Relaxed structures: Ag2HfS2Se

In Ag2HfS2Se, a fraction x of the Se atoms was replaced by Te. Every composition used one cell of 12 atoms with 2 of these sites, and the atoms and the lattice relaxed.

Ag4Hf2S4TeSe (Cm), relaxed in PBEsol (VASP):
{"group": "Cm", "cell": {"a": 19.377, "b": 3.883, "c": 7.321, "beta": 92.21}, "sites": [["Ag", "2a", 0.0277, 0, 0.1856], ["Ag", "2a", 0.2024, 0.5, 0.4511], ["Ag", "2a", 0.3048, 0, 0.5147], ["Ag", "2a", 0.4711, 0.5, 0.8273], ["Hf", "2a", 0.1425, 0.5, 0.0702], ["Hf", "2a", 0.3574, 0, 0.9402], ["S", "2a", 0.0797, 0.5, 0.3482], ["S", "2a", 0.0989, 0, 0.8819], ["S", "2a", 0.3985, 0.5, 0.1325], ["S", "2a", 0.421, 0, 0.6639], ["Se", "2a", 0.241, 0, 0.1891], ["Te", "2a", 0.2551, 0.5, 0.7952]]}

Ag4Hf2S4TeSe (Cm), relaxed in r2SCAN (VASP):
{"group": "Cm", "cell": {"a": 19.781, "b": 3.903, "c": 7.497, "beta": 92.25}, "sites": [["Ag", "2a", 0.0247, 0, 0.1753], ["Ag", "2a", 0.1925, 0.5, 0.499], ["Ag", "2a", 0.2981, 0, 0.5406], ["Ag", "2a", 0.4774, 0.5, 0.8104], ["Hf", "2a", 0.1453, 0.5, 0.06], ["Hf", "2a", 0.3549, 0, 0.9286], ["S", "2a", 0.0818, 0.5, 0.3263], ["S", "2a", 0.1035, 0, 0.874], ["S", "2a", 0.3999, 0.5, 0.109], ["S", "2a", 0.4176, 0, 0.661], ["Se", "2a", 0.2595, 0.5, 0.8099], ["Te", "2a", 0.2449, 0, 0.2059]]}

Ag2HfS2Te (C2/m), relaxed in PBEsol (VASP):
{"group": "C2/m", "cell": {"a": 19.62, "b": 3.947, "c": 7.578, "beta": 94.58}, "sites": [["Ag", "4i", 0.0301, 0, 0.1747], ["Ag", "4i", 0.2008, 0.5, 0.4548], ["Hf", "4i", 0.1398, 0.5, 0.0659], ["S", "4i", 0.0802, 0.5, 0.331], ["S", "4i", 0.0978, 0, 0.8834], ["Te", "4i", 0.2464, 0, 0.1993]]}

Ag2HfS2Te (C2/m), relaxed in r2SCAN (VASP):
{"group": "C2/m", "cell": {"a": 20.061, "b": 3.967, "c": 7.771, "beta": 94.72}, "sites": [["Ag", "4i", 0.0256, 0, 0.1769], ["Ag", "4i", 0.1997, 0.5, 0.4631], ["Hf", "4i", 0.1422, 0.5, 0.0679], ["S", "4i", 0.0825, 0.5, 0.3222], ["S", "4i", 0.0994, 0, 0.892], ["Te", "4i", 0.2463, 0, 0.2008]]}
